Relaxed structures: TaNb3O8F4

In TaNb3O8F4, every Ta atom was replaced by V or Sb. Each began in the structure of TaNb3O8F4, and the atoms and the lattice relaxed within its symmetry.

TaNb3O8F4 (Pmm2), relaxed in PBEsol (GPAW):
{"group": "Pmm2", "cell": {"a": 5.607, "b": 7.634, "c": 5.62}, "sites": [["F", "2e", 0.2444, 0, 0.2517], ["F", "2f", 0.2537, 0.5, 0.7498], ["Nb", "1b", 0, 0.5, 0.0316], ["Nb", "1c", 0.5, 0, 0.5383], ["Nb", "1d", 0.5, 0.5, 0.4734], ["O", "2e", 0.2527, 0, 0.7543], ["O", "2f", 0.2485, 0.5, 0.2515], ["O", "2g", 0, 0.2521, 0.9907], ["O", "2h", 0.5, 0.2488, 0.4896], ["Ta", "1a", 0, 0, 0.9816]]}

Nb3VO8F4 (Pmm2), unstable to distortion according to a learned potential, relaxed in PBEsol (GPAW):
{"group": "Pmm2", "cell": {"a": 5.625, "b": 7.375, "c": 5.576}, "sites": [["F", "2e", 0.2409, 0, 0.7546], ["F", "2f", 0.2673, 0.5, 0.2429], ["Nb", "1a", 0, 0, 0.0273], ["Nb", "1c", 0.5, 0, 0.4728], ["Nb", "1d", 0.5, 0.5, 0.4959], ["O", "2e", 0.253, 0, 0.2539], ["O", "2f", 0.2321, 0.5, 0.7336], ["O", "2g", 0, 0.261, 0.0076], ["O", "2h", 0.5, 0.249, 0.5483], ["V", "1b", 0, 0.5, 0.9222]]}

Nb3VO8F4 (Pmm2), unstable to distortion according to a learned potential, relaxed in r2SCAN (VASP):
{"group": "Pmm2", "cell": {"a": 5.639, "b": 7.421, "c": 5.598}, "sites": [["F", "2e", 0.2405, 0, 0.7513], ["F", "2f", 0.2656, 0.5, 0.2451], ["Nb", "1a", 0, 0, 0.0258], ["Nb", "1c", 0.5, 0, 0.471], ["Nb", "1d", 0.5, 0.5, 0.5019], ["O", "2e", 0.2528, 0, 0.2505], ["O", "2f", 0.2331, 0.5, 0.7382], ["O", "2g", 0, 0.2616, 0.0069], ["O", "2h", 0.5, 0.2484, 0.5447], ["V", "1b", 0, 0.5, 0.9276]]}

Nb3SbO8F4 (Pmm2), relaxed in PBEsol (GPAW):
{"group": "Pmm2", "cell": {"a": 5.616, "b": 7.566, "c": 5.622}, "sites": [["F", "2e", 0.2405, 0, 0.2558], ["F", "2f", 0.2478, 0.5, 0.7386], ["Nb", "1b", 0, 0.5, 0.0167], ["Nb", "1c", 0.5, 0, 0.5574], ["Nb", "1d", 0.5, 0.5, 0.4574], ["O", "2e", 0.2527, 0, 0.7638], ["O", "2f", 0.251, 0.5, 0.2377], ["O", "2g", 0, 0.2504, 0.0013], ["O", "2h", 0.5, 0.2479, 0.4882], ["Sb", "1a", 0, 0, 0.9978]]}

Nb3SbO8F4 (Pmm2), relaxed in r2SCAN (VASP):
{"group": "Pmm2", "cell": {"a": 5.645, "b": 7.592, "c": 5.644}, "sites": [["F", "2e", 0.2479, 0, 0.7385], ["F", "2f", 0.2382, 0.5, 0.2543], ["Nb", "1a", 0, 0, 0.0171], ["Nb", "1c", 0.5, 0, 0.4571], ["Nb", "1d", 0.5, 0.5, 0.5579], ["O", "2e", 0.251, 0, 0.2378], ["O", "2f", 0.2518, 0.5, 0.7648], ["O", "2g", 0, 0.2499, 0.0012], ["O", "2h", 0.5, 0.2523, 0.4885], ["Sb", "1b", 0, 0.5, 0.9976]]}

Nb3VO8F4 (Pmm2), held on the lattice of TaNb3O8F4, relaxed in HSE06 (VASP):
{"group": "Pmm2", "cell": {"a": 5.611, "b": 7.62, "c": 5.633}, "sites": [["F", "2e", 0.2619, 0, 0.2581], ["F", "2f", 0.246, 0.5, 0.751], ["Nb", "1b", 0, 0.5, 0.0249], ["Nb", "1c", 0.5, 0, 0.5081], ["Nb", "1d", 0.5, 0.5, 0.4688], ["O", "2e", 0.2344, 0, 0.7493], ["O", "2f", 0.2517, 0.5, 0.25], ["O", "2g", 0, 0.2413, 0.0009], ["O", "2h", 0.5, 0.25, 0.5232], ["V", "1a", 0, 0, 0.9331]]}

Nb3VO8F4 (Pmm2), held on the lattice of TaNb3O8F4, relaxed in PBEsol (GPAW):
{"group": "Pmm2", "cell": {"a": 5.607, "b": 7.634, "c": 5.62}, "sites": [["F", "2e", 0.2609, 0, 0.2555], ["F", "2f", 0.2456, 0.5, 0.7513], ["Nb", "1b", 0, 0.5, 0.0237], ["Nb", "1c", 0.5, 0, 0.5061], ["Nb", "1d", 0.5, 0.5, 0.4699], ["O", "2e", 0.236, 0, 0.7478], ["O", "2f", 0.2519, 0.5, 0.2503], ["O", "2g", 0, 0.2419, 0.0025], ["O", "2h", 0.5, 0.2503, 0.5249], ["V", "1a", 0, 0, 0.9355]]}

Nb3VO8F4 (Pmm2), held on the lattice of TaNb3O8F4, relaxed in r2SCAN (VASP):
{"group": "Pmm2", "cell": {"a": 5.631, "b": 7.66, "c": 5.645}, "sites": [["F", "2e", 0.2602, 0, 0.256], ["F", "2f", 0.2451, 0.5, 0.7497], ["Nb", "1b", 0, 0.5, 0.024], ["Nb", "1c", 0.5, 0, 0.5103], ["Nb", "1d", 0.5, 0.5, 0.4693], ["O", "2e", 0.2365, 0, 0.7499], ["O", "2f", 0.2515, 0.5, 0.2484], ["O", "2g", 0, 0.2404, 0.0021], ["O", "2h", 0.5, 0.2508, 0.5229], ["V", "1a", 0, 0, 0.9381]]}
